Hexagonal BaMg3Se4 from first principles

This crystal was built from BaCa3Se4 (P63/mmc) by replacing Ca by Mg.

The geometry is from HSE06 (our DFT code, 420 eV cutoff) under symmetry constraints. Single-point runs followed with TASK (GPAW). Values from r2SCAN (our DFT code) and the machine-learned potential MACE-MPA-0 follow a separate relaxation.

Computing times, on virtual CPUs of a shared Intel Xeon server
Method | k-points | One run
HSE06 (our DFT code) | 7×7×1 | 86 s on 4 CPUs
HSE06 (VASP) | 4×4×1 | not given
r2SCAN (our DFT code) | 7×7×1 | 97 s on 1 CPU
TASK (GPAW) | 7×7×1 | not given
PBE0 (VASP) | 4×4×1 | not given
MACE-MPA-0 | n/a | under 1 s on 1 CPU
One run is the wall time to compute the 16-atom cell from scratch, at fixed geometry with those k-points, plus any analysis of its bands, orbitals and charges, which differs between methods. Semilocal runs correct the energies, forces and stresses of HSE06 (VASP) for a coarse k-mesh, and a single run's time leaves them out.

TASK is a meta-GGA for band gaps, whose exchange depends strongly on the kinetic energy density, with LDA correlation.

The crystal is hexagonal (P63/mmc). Its primitive cell in POSCAR format:
BaMg3Se4
1.0
4.0361 0 0
-2.0181 3.4954 0
0 0 26.8885
Mg Se Ba
6 8 2
Direct
0 0 0
0 0 0.5
0.3333 0.6667 0.6148
0.6667 0.3333 0.3852
0.6667 0.3333 0.1148
0.3333 0.6667 0.8852
0 0 0.1698
0 0 0.8302
0 0 0.6698
0 0 0.3302
0.3333 0.6667 0.0572
0.6667 0.3333 0.9428
0.6667 0.3333 0.5572
0.3333 0.6667 0.4428
0.3333 0.6667 0.25
0.6667 0.3333 0.75

Ba has 6 Se at 3.17 Å; Mg has 6 Se at 2.76 to 2.80 Å.

Property | Method and value
Band gap (eV) | HSE06 gives 2.45, r2SCAN gives 2.03, TASK gives 2.95
Formation energy (eV/atom) | HSE06 gives −1.534, r2SCAN gives −1.599, MACE-MPA-0 gives −1.354
Volume per atom (Å³) | HSE06 gives 23.71, r2SCAN gives 23.82, MACE-MPA-0 gives 24.40
Bulk modulus (GPa) | MACE-MPA-0 gives 53
Harmonic-mean electron mass (m_e) | r2SCAN gives 0.921, TASK gives 0.824
Harmonic-mean hole mass (m_e) | r2SCAN gives 0.39

In HSE06 the gap is indirect; the valence edge is mainly Se p.

At 0 K, PBEsol in our DFT code finds no imaginary vibration at the zone centre.